Relaxed structures from a DFT study of ZnO (P63mc) with Nb on 6.25% of the Zn sites (2.6×10²¹ cm⁻³); periodic array of neutral dopants, at the undoped r2SCAN lattice

They can include metastable forms, forms that only their symmetry keeps from distorting, and reference structures, such as a clean host or a free molecule. Many lattices were held, and may come from another functional.

A doped cell at another concentration (1 Nb, 36 O and 35 Zn atoms, net moment 1.5 μB), relaxed in r2SCAN on the undoped crystal's lattice:
72
Lattice="9.7064 0 0 4.8532 8.406 0 0 0 10.4233" pbc="T T T"
Zn 6.417 1.921 0.035
Zn 9.76 1.921 0.035
Zn 4.873 4.597 0.035
Zn 11.305 4.597 0.035
Zn 6.544 7.492 0.035
Zn 9.633 7.492 0.035
O 12.942 7.472 1.816
O 3.235 1.868 1.949
O 6.479 1.86 1.99
O 9.698 1.86 1.99
O 4.851 4.681 1.99
O 8.089 4.67 1.962
O 11.327 4.681 1.99
O 6.46 7.468 1.99
O 9.717 7.468 1.99
Zn 1.629 0.941 2.608
Zn 4.842 0.941 2.608
Zn 8.089 0.926 2.633
Zn 3.235 3.723 2.608
Zn 6.48 3.741 2.612
Zn 9.698 3.741 2.612
Zn 4.846 6.542 2.633
Zn 8.089 6.528 2.612
Zn 11.331 6.542 2.633
O 1.624 0.937 4.575
O 4.847 0.937 4.575
O 8.089 0.9 4.607
O 3.235 3.729 4.575
O 6.474 3.738 4.579
O 9.703 3.738 4.579
O 8.089 6.534 4.579
O 4.824 6.555 4.607
O 11.353 6.555 4.607
Zn 3.235 1.868 5.214
Zn 6.461 1.87 5.185
Zn 9.717 1.87 5.185
Zn 4.85 4.66 5.185
Zn 8.089 4.67 5.206
Zn 11.327 4.66 5.185
Zn 6.478 7.48 5.185
Zn 9.699 7.48 5.185
Zn 12.942 7.472 5.317
O 3.235 1.868 7.191
O 6.453 1.875 7.169
O 9.724 1.875 7.169
O 4.85 4.651 7.169
O 8.089 4.67 7.183
O 11.327 4.651 7.169
O 6.486 7.484 7.169
O 9.691 7.484 7.169
O 12.942 7.472 7.406
Zn 8.089 1.025 7.733
Zn 4.932 6.493 7.733
Zn 11.245 6.493 7.733
Zn 1.624 0.937 7.804
Zn 4.847 0.937 7.804
Zn 3.235 3.729 7.804
Zn 6.474 3.738 7.792
Zn 9.704 3.738 7.792
Zn 8.089 6.535 7.792
O 1.604 0.926 9.789
O 4.867 0.926 9.789
O 8.089 1.015 9.785
O 6.478 3.74 9.773
O 9.699 3.74 9.773
O 3.235 3.752 9.789
O 4.923 6.498 9.785
O 8.089 6.53 9.773
O 11.254 6.498 9.785
Nb 12.942 7.472 10.163
Zn 3.235 1.868 10.401
Zn 8.089 4.67 10.418

A doped cell at another concentration (1 Nb, 36 O and 35 Zn atoms, net moment 1.4 μB), relaxed in r2SCAN on the undoped crystal's lattice:
72
Lattice="9.7064 0 0 4.8532 8.406 0 0 0 10.4233" pbc="T T T"
Zn 6.391 1.924 0.044
Zn 9.747 1.933 0.032
Zn 4.868 4.566 0.044
Zn 11.308 4.622 0.031
Zn 6.562 7.488 0.036
Zn 9.654 7.492 0.035
O 12.955 7.473 1.798
O 3.228 1.866 1.948
O 6.477 1.86 1.996
O 9.694 1.862 1.984
O 4.852 4.676 1.996
O 8.089 4.67 1.962
O 11.329 4.685 1.986
O 6.463 7.465 1.988
O 9.722 7.47 1.99
Zn 1.622 0.938 2.606
Zn 4.836 0.941 2.609
Zn 8.09 0.925 2.633
Zn 3.232 3.72 2.608
Zn 6.485 3.741 2.619
Zn 9.702 3.744 2.608
Zn 4.854 6.537 2.635
Zn 8.096 6.528 2.612
Zn 11.343 6.548 2.623
O 1.618 0.935 4.573
O 4.844 0.937 4.575
O 8.088 0.899 4.607
O 3.234 3.728 4.575
O 6.477 3.738 4.584
O 9.706 3.74 4.575
O 8.092 6.535 4.578
O 4.826 6.553 4.609
O 11.36 6.558 4.601
Zn 3.231 1.866 5.211
Zn 6.458 1.868 5.182
Zn 9.715 1.873 5.184
Zn 4.849 4.656 5.185
Zn 8.092 4.671 5.206
Zn 11.328 4.665 5.183
Zn 6.482 7.478 5.185
Zn 9.705 7.479 5.183
Zn 12.946 7.472 5.32
O 3.228 1.866 7.189
O 6.447 1.874 7.167
O 9.721 1.879 7.169
O 4.85 4.646 7.171
O 8.089 4.671 7.184
O 11.33 4.657 7.168
O 6.49 7.481 7.172
O 9.698 7.486 7.167
O 12.954 7.476 7.423
Zn 8.084 1.031 7.724
Zn 4.938 6.486 7.722
Zn 11.25 6.496 7.74
Zn 1.617 0.936 7.803
Zn 4.841 0.939 7.804
Zn 3.233 3.726 7.804
Zn 6.477 3.736 7.793
Zn 9.708 3.743 7.791
Zn 8.098 6.536 7.792
O 1.58 0.917 9.789
O 4.849 0.929 9.788
O 8.055 1.017 9.788
O 3.226 3.746 9.789
O 6.481 3.738 9.773
O 9.705 3.75 9.772
O 4.93 6.468 9.796
O 8.103 6.531 9.773
O 11.29 6.53 9.784
Nb 13.007 7.492 10.151
Zn 3.214 1.862 10.401
Zn 8.089 4.672 10.418

A doped cell (NbZn15O16, net moment 2 μB), relaxed in r2SCAN on the undoped crystal's lattice:
{"group": "P3m1", "cell": {"a": 6.471, "c": 10.423}, "sites": [["Nb", "1c", "2/3", "1/3", 0.9669], ["O", "1b", "1/3", "2/3", 0.4384], ["O", "1b", "1/3", "2/3", 0.9397], ["O", "1c", "2/3", "1/3", 0.174], ["O", "1c", "2/3", "1/3", 0.7089], ["O", "3d", 0.1659, 0.3318, 0.1928], ["O", "3d", 0.1688, 0.3375, 0.6849], ["O", "3d", 0.3118, 0.1559, 0.9354], ["O", "3d", 0.3395, 0.1698, 0.4408], ["Zn", "1b", "1/3", "2/3", 0.2509], ["Zn", "1b", "1/3", "2/3", 0.7485], ["Zn", "1c", "2/3", "1/3", 0.5091], ["Zn", "3d", 0.1671, 0.3343, 0.4943], ["Zn", "3d", 0.169, 0.338, 0.0068], ["Zn", "3d", 0.3192, 0.1596, 0.7406], ["Zn", "3d", 0.3396, 0.1698, 0.2514]]}
